Relaxed structures: Sr2CaPbSe4

One point defect at a time was put into Sr2CaPbSe4: Pb-on-Ca antisite; Sr vacancy (site 2 of 2); Ca-on-Pb antisite. The perfect cell has 32 atoms. Its lattice was held, and the atoms relaxed.

Sr2CaPbSe4 (P2/m), relaxed in r2SCAN+SOC:
{"group": "P2/m", "cell": {"a": 7.544, "b": 4.364, "c": 7.586, "beta": 109.44}, "sites": [["Ca", "1e", 0.5, 0.5, 0], ["Pb", "1g", 0.5, 0, 0.5], ["Se", "2m", 0.2589, 0, 0.7587], ["Se", "2n", 0.2546, 0.5, 0.2451], ["Sr", "1a", 0, 0, 0], ["Sr", "1f", 0, 0.5, 0.5]]}

A neutral Pb-on-Ca antisite in Sr2CaPbSe4 (P2/m), 32-atom cell, relaxed in r2SCAN:
{"group": "C2/m", "cell": {"a": 15.097, "b": 17.457, "c": 8.743, "beta": 125.09}, "sites": [["Ca", "2b", 0, 0.5, 0], ["Ca", "4g", 0, 0.2502, 0], ["Pb", "2a", 0, 0, 0], ["Pb", "8j", 0.2496, 0.3746, 0.4984], ["Se", "4i", 0.2457, 0.5, 0.2455], ["Se", "4i", 0.2494, 0.5, 0.7504], ["Se", "8j", 0.0003, 0.1282, 0.7538], ["Se", "8j", 0.0004, 0.3755, 0.2404], ["Se", "8j", 0.2449, 0.2496, 0.2452], ["Sr", "2c", 0, 0, 0.5], ["Sr", "2d", 0, 0.5, 0.5], ["Sr", "4h", 0, 0.2526, 0.5], ["Sr", "8j", 0.25, 0.1251, 0.9994]]}

A neutral Pb-on-Ca antisite in Sr2CaPbSe4 (P2/m), 32-atom cell, relaxed in PBEsol:
{"group": "C2/m", "cell": {"a": 14.912, "b": 17.253, "c": 8.638, "beta": 125.06}, "sites": [["Ca", "2b", 0, 0.5, 0], ["Ca", "4g", 0, 0.2502, 0], ["Pb", "2a", 0, 0, 0], ["Pb", "8j", 0.2496, 0.3747, 0.4984], ["Se", "4i", 0.2457, 0.5, 0.2454], ["Se", "4i", 0.2494, 0.5, 0.7504], ["Se", "8j", 0.0003, 0.1282, 0.7538], ["Se", "8j", 0.0003, 0.3756, 0.2402], ["Se", "8j", 0.2449, 0.2496, 0.2451], ["Sr", "2c", 0, 0, 0.5], ["Sr", "2d", 0, 0.5, 0.5], ["Sr", "4h", 0, 0.2528, 0.5], ["Sr", "8j", 0.2499, 0.1251, 0.9994]]}

A neutral Pb-on-Ca antisite in Sr2CaPbSe4 (P2/m), 32-atom cell, relaxed in r2SCAN+SOC:
{"group": "C2/m", "cell": {"a": 15.088, "b": 17.458, "c": 8.739, "beta": 125.06}, "sites": [["Ca", "2b", 0, 0.5, 0], ["Ca", "4g", 0, 0.2502, 0], ["Pb", "2a", 0, 0, 0], ["Pb", "8j", 0.2496, 0.3746, 0.4983], ["Se", "4i", 0.2456, 0.5, 0.2453], ["Se", "4i", 0.2493, 0.5, 0.7504], ["Se", "8j", 0.0003, 0.1282, 0.7538], ["Se", "8j", 0.0003, 0.3756, 0.2403], ["Se", "8j", 0.2449, 0.2497, 0.2451], ["Sr", "2c", 0, 0, 0.5], ["Sr", "2d", 0, 0.5, 0.5], ["Sr", "4h", 0, 0.2527, 0.5], ["Sr", "8j", 0.2499, 0.1251, 0.9994]]}

A neutral Sr vacancy (site 2 of 2) in Sr2CaPbSe4 (P2/m), 32-atom cell, relaxed in r2SCAN:
{"group": "C2/m", "cell": {"a": 15.097, "b": 17.457, "c": 8.743, "beta": 125.09}, "sites": [["Ca", "2a", 0, 0, 0], ["Ca", "2b", 0, 0.5, 0], ["Ca", "4g", 0, 0.2472, 0], ["Pb", "8j", 0.242, 0.3773, 0.4978], ["Se", "4i", 0.2356, 0, 0.2393], ["Se", "4i", 0.2441, 0.5, 0.2445], ["Se", "8j", 0.0001, 0.1242, 0.7568], ["Se", "8j", 0.0048, 0.3706, 0.2367], ["Se", "8j", 0.2458, 0.2496, 0.2471], ["Sr", "2c", 0, 0, 0.5], ["Sr", "4h", 0, 0.2529, 0.5], ["Sr", "8j", 0.2442, 0.3763, 0.9913]]}

A neutral Sr vacancy (site 2 of 2) in Sr2CaPbSe4 (P2/m), 32-atom cell, relaxed in PBEsol:
{"group": "C2/m", "cell": {"a": 14.912, "b": 17.253, "c": 8.638, "beta": 125.06}, "sites": [["Ca", "2a", 0, 0, 0], ["Ca", "2b", 0, 0.5, 0], ["Ca", "4g", 0, 0.2474, 0], ["Pb", "8j", 0.2434, 0.377, 0.4985], ["Se", "4i", 0.2354, 0, 0.238], ["Se", "4i", 0.2446, 0.5, 0.2449], ["Se", "8j", 0.0004, 0.1243, 0.2437], ["Se", "8j", 0.0039, 0.3709, 0.2357], ["Se", "8j", 0.2456, 0.25, 0.2469], ["Sr", "2c", 0, 0, 0.5], ["Sr", "4h", 0, 0.2532, 0.5], ["Sr", "8j", 0.2447, 0.3761, 0.9918]]}

A neutral Sr vacancy (site 2 of 2) in Sr2CaPbSe4 (P2/m), 32-atom cell, relaxed in r2SCAN+SOC:
{"group": "C2/m", "cell": {"a": 15.088, "b": 17.458, "c": 8.739, "beta": 125.06}, "sites": [["Ca", "2a", 0, 0, 0], ["Ca", "2b", 0, 0.5, 0], ["Ca", "4g", 0, 0.2467, 0], ["Pb", "8j", 0.241, 0.3774, 0.4974], ["Se", "4i", 0.2362, 0, 0.24], ["Se", "4i", 0.2437, 0.5, 0.2437], ["Se", "8j", 0.0009, 0.1241, 0.7578], ["Se", "8j", 0.0048, 0.3704, 0.2368], ["Se", "8j", 0.2458, 0.2494, 0.2466], ["Sr", "2c", 0, 0, 0.5], ["Sr", "4h", 0, 0.2523, 0.5], ["Sr", "8j", 0.2443, 0.3762, 0.9916]]}

A neutral Ca-on-Pb antisite in Sr2CaPbSe4 (P2/m), 32-atom cell, relaxed in r2SCAN:
{"group": "C2/m", "cell": {"a": 15.097, "b": 17.457, "c": 8.743, "beta": 125.09}, "sites": [["Ca", "2c", 0, 0, 0.5], ["Ca", "8j", 0.2499, 0.1247, 0.9987], ["Pb", "2d", 0, 0.5, 0.5], ["Pb", "4h", 0, 0.2496, 0.5], ["Se", "4i", 0.2452, 0, 0.7531], ["Se", "4i", 0.2497, 0.5, 0.7587], ["Se", "8j", 0.0042, 0.1222, 0.7483], ["Se", "8j", 0.005, 0.3746, 0.7564], ["Se", "8j", 0.2497, 0.2494, 0.2407], ["Sr", "2a", 0, 0, 0], ["Sr", "2b", 0, 0.5, 0], ["Sr", "4g", 0, 0.2474, 0], ["Sr", "8j", 0.2494, 0.3751, 0.4989]]}

A neutral Ca-on-Pb antisite in Sr2CaPbSe4 (P2/m), 32-atom cell, relaxed in PBEsol:
{"group": "C2/m", "cell": {"a": 14.912, "b": 17.253, "c": 8.638, "beta": 125.06}, "sites": [["Ca", "2c", 0, 0, 0.5], ["Ca", "8j", 0.2499, 0.1247, 0.9987], ["Pb", "2d", 0, 0.5, 0.5], ["Pb", "4h", 0, 0.2496, 0.5], ["Se", "4i", 0.2451, 0, 0.7531], ["Se", "4i", 0.2497, 0.5, 0.7588], ["Se", "8j", 0.0042, 0.1221, 0.7483], ["Se", "8j", 0.0051, 0.3746, 0.7566], ["Se", "8j", 0.2497, 0.2494, 0.2406], ["Sr", "2a", 0, 0, 0], ["Sr", "2b", 0, 0.5, 0], ["Sr", "4g", 0, 0.2472, 0], ["Sr", "8j", 0.2494, 0.3751, 0.4989]]}

A neutral Ca-on-Pb antisite in Sr2CaPbSe4 (P2/m), 32-atom cell, relaxed in r2SCAN+SOC:
{"group": "C2/m", "cell": {"a": 15.088, "b": 17.458, "c": 8.739, "beta": 125.06}, "sites": [["Ca", "2c", 0, 0, 0.5], ["Ca", "8j", 0.2499, 0.1247, 0.9987], ["Pb", "2d", 0, 0.5, 0.5], ["Pb", "4h", 0, 0.2496, 0.5], ["Se", "4i", 0.2452, 0, 0.753], ["Se", "4i", 0.2498, 0.5, 0.7588], ["Se", "8j", 0.0042, 0.1222, 0.7483], ["Se", "8j", 0.0051, 0.3746, 0.7566], ["Se", "8j", 0.2496, 0.2494, 0.2406], ["Sr", "2a", 0, 0, 0], ["Sr", "2b", 0, 0.5, 0], ["Sr", "4g", 0, 0.2473, 0], ["Sr", "8j", 0.2493, 0.3751, 0.4989]]}
